Relaxed structures: La2Pt3InGe4

One point defect at a time was put into La2Pt3InGe4: La-on-Pt antisite (4-fold site); Ge-on-Pt antisite (5-fold site). The perfect cell has 30 atoms. Its lattice was held, and the atoms relaxed.

La2Pt3InGe4 (P-4m2), relaxed in r2SCAN:
{"group": "P-4m2", "cell": {"a": 4.373, "c": 10.603}, "sites": [["Ge", "1c", 0.5, 0.5, 0.5], ["Ge", "1d", 0, 0, 0.5], ["Ge", "2g", 0, 0.5, 0.1496], ["In", "1b", 0.5, 0.5, 0], ["La", "2g", 0, 0.5, 0.7382], ["Pt", "1a", 0, 0, 0], ["Pt", "2g", 0, 0.5, 0.3825]]}

La2Pt3InGe4 (P-4m2), relaxed in PBEsol:
{"group": "P-4m2", "cell": {"a": 4.336, "c": 10.544}, "sites": [["Ge", "1c", 0.5, 0.5, 0.5], ["Ge", "1d", 0, 0, 0.5], ["Ge", "2g", 0, 0.5, 0.1494], ["In", "1b", 0.5, 0.5, 0], ["La", "2g", 0, 0.5, 0.7387], ["Pt", "1a", 0, 0, 0], ["Pt", "2g", 0, 0.5, 0.3814]]}

A neutral La-on-Pt antisite (4-fold site) in La2Pt3InGe4 (P-4m2), 30-atom cell, relaxed in r2SCAN:
{"group": "C222", "cell": {"a": 6.184, "b": 18.552, "c": 10.603}, "sites": [["Ge", "2c", 0, 0.5, 0.5], ["Ge", "2d", 0, 0, 0.5], ["Ge", "4h", 0, 0.1664, 0.5], ["Ge", "4h", 0, 0.333, 0.5], ["Ge", "4k", 0.25, 0.25, 0.1557], ["Ge", "8l", 0.2248, 0.4077, 0.8459], ["In", "2b", 0, 0.5, 0], ["In", "4g", 0, 0.1733, 0], ["La", "2a", 0, 0, 0], ["La", "4k", 0.25, 0.25, 0.7294], ["La", "8l", 0.2471, 0.0854, 0.273], ["Pt", "4g", 0, 0.3253, 0], ["Pt", "4k", 0.25, 0.25, 0.3857], ["Pt", "8l", 0.2481, 0.4167, 0.6145]]}

A neutral La-on-Pt antisite (4-fold site) in La2Pt3InGe4 (P-4m2), 30-atom cell, relaxed in PBEsol:
{"group": "C222", "cell": {"a": 6.132, "b": 18.396, "c": 10.544}, "sites": [["Ge", "2c", 0, 0.5, 0.5], ["Ge", "2d", 0, 0, 0.5], ["Ge", "4h", 0, 0.1662, 0.5], ["Ge", "4h", 0, 0.3333, 0.5], ["Ge", "4k", 0.25, 0.25, 0.1554], ["Ge", "8l", 0.2228, 0.4072, 0.8464], ["In", "2b", 0, 0.5, 0], ["In", "4g", 0, 0.1724, 0], ["La", "2a", 0, 0, 0], ["La", "4k", 0.25, 0.25, 0.73], ["La", "8l", 0.245, 0.0848, 0.2706], ["Pt", "4g", 0, 0.325, 0], ["Pt", "4k", 0.25, 0.25, 0.3847], ["Pt", "8l", 0.2481, 0.4168, 0.6161]]}

A neutral Ge-on-Pt antisite (5-fold site) in La2Pt3InGe4 (P-4m2), 30-atom cell, relaxed in r2SCAN:
30
Lattice="4.3728 4.3728 0 -4.3728 8.7456 0 0 0 10.6035" pbc="T T T"
In -2.186 6.559 0.003
In 2.077 6.558 0.015
Pt 0 8.746 0.011
In -2.077 10.934 0.015
Ge -2.167 4.369 1.581
Ge 2.186 4.373 1.595
Ge -2.206 8.749 1.581
La 0 2.186 2.691
La -0.034 6.594 2.741
La 0.034 10.897 2.741
Pt -2.167 4.349 4.058
Pt 2.186 4.373 4.069
Pt -2.206 8.769 4.058
Ge -0.003 4.44 5.267
Ge -2.186 6.559 5.268
Ge 2.135 6.56 5.278
Ge 0 8.746 5.27
Ge -2.135 10.931 5.278
Ge 0.003 13.051 5.267
Pt -0.019 6.579 6.552
Pt 0.019 10.912 6.552
Ge 0 2.186 6.705
La 2.186 4.373 7.8
La -2.188 8.75 7.806
La 2.188 8.742 7.806
Ge -0.039 6.59 9.007
Ge 0.039 10.901 9.007
Ge 0 2.186 9.224
Pt 0.015 4.429 10.601
Pt -0.015 13.062 10.601

A neutral Ge-on-Pt antisite (5-fold site) in La2Pt3InGe4 (P-4m2), 30-atom cell, relaxed in PBEsol:
30
Lattice="4.336 4.336 0 -4.336 8.6719 0 0 0 10.5438" pbc="T T T"
In -2.168 6.504 0.005
In 2.062 6.505 0.016
Pt 0 8.672 0.01
In -2.062 10.838 0.016
Ge -2.151 4.334 1.572
Ge 2.168 4.336 1.578
Ge -2.185 8.674 1.572
La 0 2.168 2.669
La -0.032 6.536 2.724
La 0.032 10.808 2.724
Pt -2.149 4.312 4.024
Pt 2.168 4.336 4.029
Pt -2.186 8.695 4.024
Ge -0.001 4.39 5.238
Ge -2.168 6.504 5.237
Ge 0 8.672 5.241
Ge 0.001 12.954 5.238
Ge 2.126 6.503 5.25
Ge -2.126 10.841 5.25
Pt -0.017 6.52 6.524
Pt 0.017 10.823 6.524
Ge 0 2.168 6.68
La -2.163 4.328 7.766
La 2.168 4.336 7.765
La -2.173 8.68 7.766
Ge -0.038 6.535 8.958
Ge 0.038 10.809 8.958
Ge 0 2.168 9.175
Pt 0.006 4.387 10.54
Pt -0.006 12.957 10.54
